Relaxed structures: LiC6

Films of LiC6 with (10-10) faces were cut to different thicknesses. Each has the bulk's composition, and bare surfaces. The in-plane lattice was held at the bulk's, and all atoms relaxed.

LiC6 (P6/mmm), relaxed in r2SCAN (VASP):
{"group": "P6/mmm", "cell": {"a": 4.309, "c": 3.661}, "sites": [["C", "6k", 0, 0.3336, 0.5], ["Li", "1a", 0, 0, 0]]}

The (10-10) surface of LiC6 (P6/mmm), 3.7 Å film, relaxed in r2SCAN (VASP):
7
Lattice="4.3094 0 0 0 3.6611 0 0 0 15.4922" pbc="T T F"
C 1.513 1.831 6.57
C 2.797 1.831 6.57
Li 2.155 0 7.746
C 0.715 1.831 7.746
C 3.594 1.831 7.746
C 1.513 1.831 8.922
C 2.797 1.831 8.922

The (10-10) surface of LiC6 (P6/mmm), 7.5 Å film, relaxed in r2SCAN (VASP):
14
Lattice="4.3094 0 0 0 3.6611 0 0 0 19.2273" pbc="T T F"
C 1.511 1.831 6.56
C 2.799 1.831 6.56
Li 2.155 0 7.497
C 0.704 1.831 7.743
C 3.606 1.831 7.743
C 1.443 1.831 8.988
C 2.866 1.831 8.988
C 0.711 1.831 10.239
C 3.598 1.831 10.239
C 1.451 1.831 11.484
C 2.858 1.831 11.484
Li 0 0 11.731
C 0.644 1.831 12.668
C 3.666 1.831 12.668

The (10-10) surface of LiC6 (P6/mmm), 11.2 Å film, relaxed in r2SCAN (VASP):
21
Lattice="4.3094 0 0 0 3.6611 0 0 0 22.9624" pbc="T T F"
C 1.51 1.831 6.571
C 2.799 1.831 6.571
Li 2.155 0 7.48
C 0.707 1.831 7.743
C 3.602 1.831 7.743
C 1.442 1.831 8.994
C 2.867 1.831 8.994
C 0.72 1.831 10.236
C 3.589 1.831 10.236
Li 0 0 11.481
C 1.443 1.831 11.481
C 2.866 1.831 11.481
C 0.72 1.831 12.726
C 3.589 1.831 12.726
C 1.442 1.831 13.968
C 2.867 1.831 13.968
C 0.707 1.831 15.219
C 3.602 1.831 15.219
Li 2.155 0 15.482
C 1.51 1.831 16.391
C 2.799 1.831 16.391
